Relaxed structures: VTaO4

One point defect at a time was put into VTaO4: V vacancy; V-on-Ta antisite; O interstitial. The perfect cell has 24 atoms. Its lattice was held, and the atoms relaxed.

VTaO4 (P2/c), spin-polarized, relaxed in r2SCAN:
{"group": "P2/c", "cell": {"a": 4.635, "b": 5.586, "c": 5.049, "beta": 91.2}, "sites": [["O", "4g", 0.224, 0.1152, 0.5818], ["O", "4g", 0.2696, 0.3843, 0.0884], ["Ta", "2e", 0, 0.1771, 0.25], ["V", "2f", 0.5, 0.3453, 0.75]]}

VTaO4 (P2/c), spin-polarized, relaxed in r2SCAN+D3(BJ):
{"group": "P2/c", "cell": {"a": 4.623, "b": 5.571, "c": 5.037, "beta": 91.3}, "sites": [["O", "4g", 0.2247, 0.1146, 0.5821], ["O", "4g", 0.2695, 0.3848, 0.0876], ["Ta", "2e", 0, 0.1776, 0.25], ["V", "2f", 0.5, 0.345, 0.75]]}

A neutral V vacancy in VTaO4 (P2/c), 24-atom cell, spin-polarized, relaxed in r2SCAN:
23
Lattice="-4.5506 0 -5.0284 4.7189 0 -5.0683 -4.6348 -5.586 0.02" pbc="T T T"
Ta 0.147 -1.014 -8.835
V -2.247 -3.573 -8.601
O -1.07 -2.223 -8.146
O -5.563 -4.94 -7.961
O -3.3 -3.61 -7.282
O 1.18 -0.747 -7.118
Ta -4.717 -4.641 -6.233
O -5.869 -3.396 -5.469
O 3.665 -0.747 -5.522
O -0.9 -0.539 -5.404
O -1.124 -3.61 -5.319
O -8.131 -4.94 -4.599
O -3.481 -4.86 -4.632
O 1.345 -2.09 -4.643
O -3.355 -2.223 -4.455
V -2.177 -3.573 -3.999
Ta 0.063 -0.921 -3.786
O -5.663 -4.86 -2.901
O -1.218 -2.09 -2.929
O 1.027 -0.539 -2.168
O -3.275 -3.396 -2.064
Ta -4.427 -4.641 -1.299
V -2.296 -1.852 -1.252

A neutral V vacancy in VTaO4 (P2/c), 24-atom cell, spin-polarized, relaxed in PBEsol:
23
Lattice="-4.5292 0 -4.9691 4.6894 0 -5.0019 -4.6093 -5.5949 0.0164" pbc="T T T"
Ta 0.14 -0.986 -8.725
V -2.208 -3.567 -8.5
O -1.077 -2.231 -8.035
O -5.567 -4.927 -7.886
O -3.274 -3.603 -7.184
O 1.147 -0.699 -7.025
Ta -4.678 -4.662 -6.172
O 3.662 -0.699 -5.455
O -5.834 -3.41 -5.385
O -1.135 -3.603 -5.263
O -0.908 -0.546 -5.341
O -3.446 -4.87 -4.556
O 1.328 -2.135 -4.578
O -8.06 -4.927 -4.529
O -3.332 -2.231 -4.412
V -2.201 -3.567 -3.948
Ta 0.06 -0.948 -3.739
O -5.652 -4.87 -2.89
O -1.208 -2.135 -2.9
O -3.264 -3.41 -2.061
O 1.028 -0.546 -2.137
Ta -4.42 -4.662 -1.273
V -2.285 -1.897 -1.238

A neutral V vacancy in VTaO4 (P2/c), 24-atom cell, spin-polarized, relaxed in r2SCAN+D3(BJ):
23
Lattice="-4.5348 0 -5.0127 4.7115 0 -5.0606 -4.6232 -5.5712 0.024" pbc="T T T"
Ta 0.155 -1.013 -8.814
V -2.236 -3.563 -8.577
O -1.059 -2.218 -8.116
O -5.547 -4.926 -7.942
O -3.288 -3.592 -7.257
O 1.184 -0.739 -7.102
Ta -4.7 -4.629 -6.215
O 3.66 -0.739 -5.514
O -5.85 -3.386 -5.444
O -0.899 -0.542 -5.394
O -1.114 -3.592 -5.31
O -8.101 -4.926 -4.577
O -3.466 -4.852 -4.617
O 1.346 -2.088 -4.636
O -3.343 -2.218 -4.452
V -2.166 -3.563 -3.991
Ta 0.066 -0.921 -3.777
O -5.648 -4.852 -2.89
O -1.213 -2.088 -2.919
O 1.031 -0.542 -2.161
O -3.264 -3.386 -2.063
Ta -4.413 -4.629 -1.292
V -2.289 -1.85 -1.247

A neutral V-on-Ta antisite in VTaO4 (P2/c), 24-atom cell, spin-polarized, relaxed in r2SCAN:
24
Lattice="-4.5506 0 -5.0284 4.7189 0 -5.0683 -4.6348 -5.586 0.02" pbc="T T T"
V -2.17 -3.638 -8.825
Ta 0.184 -0.964 -8.767
O -5.555 -4.83 -7.983
O -1.131 -2.132 -8.003
O -3.266 -3.486 -7.11
O 1.16 -0.648 -7.125
V -4.53 -4.583 -6.29
V -2.26 -1.971 -6.303
O -5.793 -3.486 -5.471
O -1.172 -3.478 -5.463
O 3.707 -0.655 -5.464
O -0.95 -0.648 -5.496
O -8.146 -4.923 -4.584
O -3.504 -4.83 -4.598
O -3.301 -2.123 -4.553
O 1.341 -2.132 -4.618
Ta 0.027 -0.964 -3.854
V -2.254 -3.746 -3.776
O -1.207 -2.123 -3
O -5.633 -4.923 -2.928
O -3.336 -3.478 -2.089
O 1.054 -0.655 -2.129
Ta -4.614 -4.646 -1.242
V -2.249 -1.971 -1.25

A neutral V-on-Ta antisite in VTaO4 (P2/c), 24-atom cell, spin-polarized, relaxed in PBEsol:
24
Lattice="-4.5292 0 -4.9691 4.6894 0 -5.0019 -4.6093 -5.5949 0.0164" pbc="T T T"
V -2.164 -3.544 -8.716
Ta 0.201 -0.898 -8.644
O -5.522 -4.871 -7.892
O -1.121 -2.108 -7.879
O -3.262 -3.482 -7.022
O 1.199 -0.683 -7.021
V -2.281 -2.055 -6.269
V -4.509 -4.692 -6.215
O -5.756 -3.482 -5.409
O -1.158 -3.48 -5.389
O -0.999 -0.683 -5.442
O 3.668 -0.677 -5.407
O -3.274 -2.104 -4.559
O 1.321 -2.108 -4.585
O -8.084 -4.908 -4.521
O -3.496 -4.871 -4.539
Ta -0.001 -0.898 -3.819
V -2.245 -3.681 -3.731
O -5.623 -4.908 -2.908
O -1.215 -2.104 -2.903
O -3.331 -3.48 -2.073
O 1.061 -0.677 -2.088
Ta -4.589 -4.688 -1.23
V -2.208 -2.055 -1.193

A neutral V-on-Ta antisite in VTaO4 (P2/c), 24-atom cell, spin-polarized, relaxed in r2SCAN+D3(BJ):
24
Lattice="-4.5348 0 -5.0127 4.7115 0 -5.0606 -4.6232 -5.5712 0.024" pbc="T T T"
V -2.157 -3.631 -8.802
Ta 0.188 -0.961 -8.744
O -5.532 -4.822 -7.961
O -1.121 -2.13 -7.98
O -3.253 -3.476 -7.091
O 1.167 -0.644 -7.106
V -4.513 -4.573 -6.272
V -2.251 -1.966 -6.285
O -5.773 -3.476 -5.452
O -0.946 -0.644 -5.486
O 3.7 -0.65 -5.454
O -1.163 -3.464 -5.447
O -8.116 -4.912 -4.567
O -3.493 -4.822 -4.583
O 1.342 -2.13 -4.611
O -3.29 -2.119 -4.542
V -2.245 -3.733 -3.765
Ta 0.033 -0.961 -3.847
O -1.201 -2.119 -2.989
O -5.621 -4.912 -2.916
O -3.327 -3.464 -2.084
O 1.056 -0.65 -2.125
Ta -4.601 -4.63 -1.235
V -2.24 -1.966 -1.246

A neutral O interstitial in VTaO4 (P2/c), 24-atom cell, spin-polarized, relaxed in r2SCAN:
25
Lattice="-4.5506 0 -5.0284 4.7189 0 -5.0683 -4.6348 -5.586 0.02" pbc="T T T"
V -2.476 -3.541 -8.847
Ta 0.147 -1.033 -8.835
O -1.15 -2.188 -7.977
O -5.567 -5.051 -7.921
O 1.075 -0.688 -7.126
O -3.21 -3.529 -6.974
V -2.212 -1.994 -6.3
Ta -4.521 -4.682 -6.225
O -1.214 -3.529 -5.627
O -5.842 -3.497 -5.453
O -0.982 -0.793 -5.462
O 1.665 -1.805 -4.746
O -8.127 -5.051 -4.64
O -3.542 -4.963 -4.595
O -3.274 -2.188 -4.624
V -1.948 -3.541 -3.753
O 0.063 -2.936 -3.786
Ta 0.063 -1.008 -3.786
O -5.601 -4.963 -2.937
O -1.539 -1.805 -2.826
O -3.301 -3.497 -2.079
O 1.108 -0.793 -2.11
Ta -4.622 -4.682 -1.307
V -2.296 -2.028 -1.252
O -0.949 -0.688 -0.447

A neutral O interstitial in VTaO4 (P2/c), 24-atom cell, spin-polarized, relaxed in PBEsol:
25
Lattice="-4.5292 0 -4.9691 4.6894 0 -5.0019 -4.6093 -5.5949 0.0164" pbc="T T T"
V -2.504 -3.515 -8.747
Ta 0.14 -1.042 -8.725
O -5.561 -5.048 -7.866
O -1.152 -2.209 -7.872
O 1.056 -0.707 -7.017
O -3.205 -3.579 -6.912
V -2.205 -2.07 -6.224
Ta -4.534 -4.716 -6.137
O -1.204 -3.579 -5.536
O -5.84 -3.494 -5.356
O -0.995 -0.758 -5.404
O 1.666 -1.786 -4.652
O -3.257 -2.209 -4.575
O -8.067 -5.048 -4.549
O -3.511 -4.947 -4.531
V -1.905 -3.515 -3.701
O 0.06 -2.927 -3.739
Ta 0.06 -0.98 -3.739
O -5.587 -4.947 -2.915
O -1.546 -1.786 -2.826
O -3.259 -3.494 -2.089
O 1.115 -0.758 -2.074
Ta -4.565 -4.716 -1.309
V -2.285 -2.047 -1.238
O -0.936 -0.707 -0.461

A neutral O interstitial in VTaO4 (P2/c), 24-atom cell, spin-polarized, relaxed in r2SCAN+D3(BJ):
25
Lattice="-4.5348 0 -5.0127 4.7115 0 -5.0606 -4.6232 -5.5712 0.024" pbc="T T T"
V -2.454 -3.538 -8.823
Ta 0.155 -1.03 -8.814
O -1.138 -2.185 -7.953
O -5.55 -5.043 -7.896
O 1.083 -0.685 -7.107
O -3.195 -3.519 -6.955
V -2.201 -1.986 -6.284
Ta -4.503 -4.666 -6.206
O -1.208 -3.519 -5.612
O -0.975 -0.787 -5.45
O -5.822 -3.486 -5.431
O 1.666 -1.8 -4.734
O -8.098 -5.043 -4.624
O -3.522 -4.946 -4.576
O -3.264 -2.185 -4.615
O 0.066 -2.935 -3.777
Ta 0.066 -1.009 -3.777
V -1.949 -3.538 -3.745
O -5.592 -4.946 -2.931
O -1.533 -1.8 -2.821
O -3.292 -3.486 -2.076
O 1.108 -0.787 -2.105
Ta -4.61 -4.666 -1.301
V -2.289 -2.019 -1.247
O -0.95 -0.685 -0.448
